TiNb3Ru4 (Cmmm)

The starting structure is that of NbRu (Pm-3m), with 1/4 of the Nb replaced by Ti in one ordered arrangement.

Structure relaxed by PBE in the program Quantum ESPRESSO. Relaxed separately: the machine-learned potential SevenNet-l3i5.

Computing times, on virtual CPUs of a shared server
Method | k-points | One run
PBE (Quantum ESPRESSO) | 6×6×11 | 4.1 min on 8 CPUs
SCAN (VASP) | 6×6×11 | not given
SevenNet-l3i5 | n/a | under 1 s on 1 CPU
One run is the wall time to compute the 8-atom cell from scratch, at fixed geometry with those k-points, plus any analysis of its bands, orbitals and charges, which differs between methods.

A machine-learned potential finds that this structure, once disturbed, distorts and gains at least 5 meV per atom. The density of states is a broadened average over interpolated bands, and can be 20% or more from the value at the Fermi level itself. The k-mesh alone can make changes of about 3% in the density of states, so its trend here is hardly resolved.

The crystal is orthorhombic (Cmmm). Its primitive cell in fractional coordinates:
a, b, c = 6.93, 6.93, 3.07 Å; α, β, γ = 90°, 90°, 122.38°
Ti 0.5 0.5 0
Nb 0.7639 0.2361 0
Nb 0 0 0
Nb 0.2361 0.7639 0
Ru 0.6038 0.8511 0.5
Ru 0.8511 0.6038 0.5
Ru 0.1489 0.3962 0.5
Ru 0.3962 0.1489 0.5

Method | Formation energy (eV/atom) | Volume per atom (Å³) | Bulk modulus (GPa) | Density of states at E_F (states/eV per atom)
PBE | −0.351 | 15.56 | n/a | 1.04
SevenNet-l3i5 | −0.342 | 15.70 | 241 | n/a

It has no band gap in PBE, and the states at the Fermi level are mainly Nb d and Ru d.

At 0 K, SevenNet-l3i5 finds it unstable, with imaginary vibration at the zone centre (down to 45i cm⁻¹).